Relaxed structures: Hf3Zr2Ti2N7

The amount of Fe in Hf3Zr2Ti2N7 was varied, by putting it in place of one Ti atom in cells of 42 and 28 atoms. In each cell the atoms and the lattice relaxed.

Fe substituting for Ti in Hf3Zr2Ti2N7 (C2/m), 16.7% Fe, spin-polarized, relaxed in PBEsol:
42
Lattice="3.9763 -2.2308 6.953 -0.9943 4.4537 6.9506 -4.9738 -6.6869 0.0038" pbc="T T T"
Ti -2.95 -4.544 0.976
Hf -1.029 -2.216 1.938
N -0.988 0.004 1.98
N -3.997 -4.453 2.945
Zr -3.938 -6.688 2.998
N -1.964 -6.687 4.019
Zr -1.995 -4.451 3.993
N -1.973 -2.225 4.006
Zr -2.007 -0.002 3.978
N 0.046 -4.456 5.009
Hf 0.026 -2.226 5.03
N 0.037 -0.002 5.007
Hf 0.009 2.224 5
N -3.003 -4.456 6.017
Ti -3.045 -2.235 5.954
N 1.98 -2.219 5.986
N -3.001 -0.006 6.013
Ti 1.953 -0.008 5.976
N -1.053 -2.226 6.927
N -1.003 -6.685 6.964
Hf -0.983 -4.443 6.964
Hf 3.945 -2.232 6.96
Hf -0.974 -0.008 6.96
N -0.999 2.226 6.952
N 1.012 -4.559 7.885
Ti -3.952 -4.365 7.923
N -3.968 -2.224 7.893
N 1.011 0.089 7.886
Fe 1.062 -2.365 7.964
N -2.03 -4.461 8.886
Hf -1.988 -2.227 8.895
N -2.029 0.002 8.897
Hf 2.944 -0.012 8.883
Zr 0.015 -4.45 9.909
N -0.034 -2.227 9.945
Zr 0.018 -0.009 9.907
N -0.019 2.223 9.897
Zr -2.977 -4.466 10.913
N 1.997 -0.005 10.955
N -0.97 -4.46 11.957
Hf -0.999 -2.229 11.982
Ti 0.958 0.016 12.929

Fe substituting for Ti in Hf3Zr2Ti2N7 (C2/m), 16.7% Fe, spin-polarized, relaxed in r2SCAN:
42
Lattice="4.0019 -2.2427 7.0001 -1.0043 4.482 7.0012 -5.0085 -6.7264 0.004" pbc="T T T"
Ti -2.966 -4.581 0.98
Hf -1.039 -2.228 1.941
N -0.985 -0.003 1.993
Zr -3.959 -6.727 3.026
N -4.038 -4.482 2.973
N -1.966 -6.727 4.042
Zr -2.016 -4.476 4.017
N -1.977 -2.239 4.026
Zr -2.024 -0.004 4.006
N 0.034 -4.484 5.047
N 0.027 -0.004 5.045
Hf 0.005 2.236 5.044
Hf 0.023 -2.243 5.066
Ti -3.072 -2.246 6.005
N 1.997 -2.239 6.019
Ti 1.963 -0.003 6.013
N -3.022 -4.483 6.055
N -3.022 -0.008 6.052
N -1.01 -6.726 7.014
Hf -0.985 -4.47 7.016
N -1.063 -2.242 6.975
Hf 3.974 -2.247 7.006
Hf -0.983 -0.011 7.012
N -1.007 2.237 7.001
N 1.015 -4.57 7.951
Ti -3.977 -4.39 7.978
N -4.001 -2.244 7.957
Fe 1.039 -2.25 7.988
N 1.013 0.083 7.951
N -2.038 -4.491 8.948
Hf 2.962 -0.018 8.938
Hf -2.007 -2.241 8.954
N -2.039 0.005 8.96
Zr 0.014 -4.482 9.988
N -0.044 -2.245 10.017
Zr 0.015 -0.005 9.99
N -0.035 2.239 9.974
Zr -3.007 -4.493 10.988
N 2.019 -0.005 11.024
N -0.988 -4.485 12.045
Hf -1.012 -2.24 12.071
Ti 0.96 0.003 13.016

Fe substituting for Ti in Hf3Zr2Ti2N7 (C2/m), 25% Fe, spin-polarized, relaxed in PBEsol:
28
Lattice="4.9754 -2.2277 -0.0019 3.9782 2.2287 6.9522 -0.9982 -4.4567 6.954" pbc="T T T"
N 3.937 -2.227 1.933
N 0.981 -2.232 2.949
Zr 1.013 0.004 2.957
Zr 2.984 -2.227 3.962
N 2.995 -0.002 4.001
Hf 0.021 -2.225 5.03
N 5.013 -2.228 5.011
Hf 4.971 -0.005 5.023
Ti 1.923 -4.489 5.964
N 1.989 -2.233 5.973
Ti 6.928 -2.201 5.984
N 6.942 0 6.008
N 3.915 -4.455 6.927
Hf 3.983 -6.667 6.963
Hf 3.964 -2.248 6.96
N 3.975 -0.003 6.961
N 1.01 -4.511 7.885
Fe 1.066 -2.19 7.942
N 5.979 -2.176 7.889
Ti 5.998 -0.005 7.922
Hf 2.96 -4.442 8.886
N 2.993 -2.231 8.929
Hf 2.964 -0.017 8.892
N 4.926 -4.455 9.944
Zr 5.02 -2.234 9.925
Zr 6.949 -4.457 10.93
N 6.993 -2.227 10.964
N 4.006 -2.23 11.951

Fe substituting for Ti in Hf3Zr2Ti2N7 (C2/m), 25% Fe, spin-polarized, relaxed in r2SCAN:
28
Lattice="5.0091 -2.2428 -0.0043 4.0016 2.2435 6.9997 -1.0084 -4.487 7.0043" pbc="T T T"
N 3.971 -2.241 1.944
N 0.974 -2.246 2.978
Zr 1.019 -0.005 2.992
Zr 2.996 -2.244 3.988
N 3.024 -0.001 4.021
N 5.036 -2.242 5.05
Hf 5.029 -4.479 5.069
Hf 4.998 -0.007 5.058
Ti 1.938 -4.56 6
N 2.006 -2.243 6.006
Ti 6.97 -2.173 6.022
N 6.991 0.002 6.041
Hf 4.014 -6.709 7.014
N 3.938 -4.484 6.975
Hf 3.987 -2.263 7.006
N 3.999 -0.001 7.01
N 1.013 -4.539 7.952
Fe 1.039 -2.244 7.965
N 6.013 -2.193 7.953
Ti 6.038 -0.002 7.977
Hf 2.979 -4.464 8.943
Hf 2.978 -0.023 8.948
N 3.019 -2.244 8.989
N 4.948 -4.485 10.015
Zr 5.056 -2.238 10.007
Zr 6.987 -4.485 10.997
N 7.053 -2.242 11.033
N 4.019 -2.244 12.039
